Crystal record: TaCo6Ti5 (Cmmm)

This crystal was derived from TaCo6Al5 (Cmmm) by replacing Al by Ti.

The geometry is from r2SCAN (VASP, 500 eV cutoff) under symmetry constraints. Values from PBEsol (VASP) and the machine-learned potential PET-OMat-S follow a separate relaxation.

Computing times, on virtual CPUs of a shared Intel Xeon server
Method | k-points | One run
r2SCAN (VASP) | 9×9×6 | not given
PBEsol (VASP) | 9×9×6 | not given
PET-OMat-S | n/a | under 1 s on 1 CPU
PBEsol+DMFT (w2dynamics) | 8×6×8 | 15 min on 16 CPUs
One run is the wall time to compute the 12-atom cell from scratch, at fixed geometry with those k-points, plus any analysis of its bands, orbitals and charges, which differs between methods. DMFT's k-points and times are for primitive cells, which can have fewer atoms, and one run covers its bands and all the iterations of its loop.

r2SCAN tends to overstate a metal's moments. The density of states is a broadened average over interpolated bands, and can be 20% or more from the value at the Fermi level itself. The spins were started parallel, and another order may lie lower.

Orthorhombic, Cmmm (No. 65), with a = 4.242 Å, b = 12.723 Å, c = 6.022 Å
Ti 2d (0, 0, 1/2), 4i (0, 0.3326, 0), 4j (0, 0.3330, 1/2)
Co 4l (0, 1/2, 0.254), 8n (0, 0.1674, 0.252)
Ta 2a (0, 0, 0)

Property | r2SCAN | PBEsol | PET-OMat-S
Formation energy (eV/atom) | −0.388 | −0.358 | −0.349
Spin moment per atom (μB) | 0.54 | 0.36 | n/a
Volume per atom (Å³) | 13.54 | 12.88 | 13.52
Bulk modulus (GPa) | n/a | n/a | 161
Density of states within 0.4 eV of E_F (states/eV per atom) | 0.68 | 1.22 | n/a

It has no band gap in r2SCAN, and the states at the Fermi level are mainly Ti d and Co d. Dynamical mean-field theory (PBEsol+DMFT in w2dynamics; U = 7.3 eV and J = 0.88 eV on Co d; U = 3.7 eV and J = 0.57 eV on Ti d) describes the paramagnet at 600 K. Such results depend on U and J. The paramagnet is a metal whose quasiparticles are damped, so its mass enhancement is rough. It has a mass enhancement of 1.8 and no large unscreened d moment.

At 0 K, PET-OMat-S finds no imaginary vibration at the zone centre.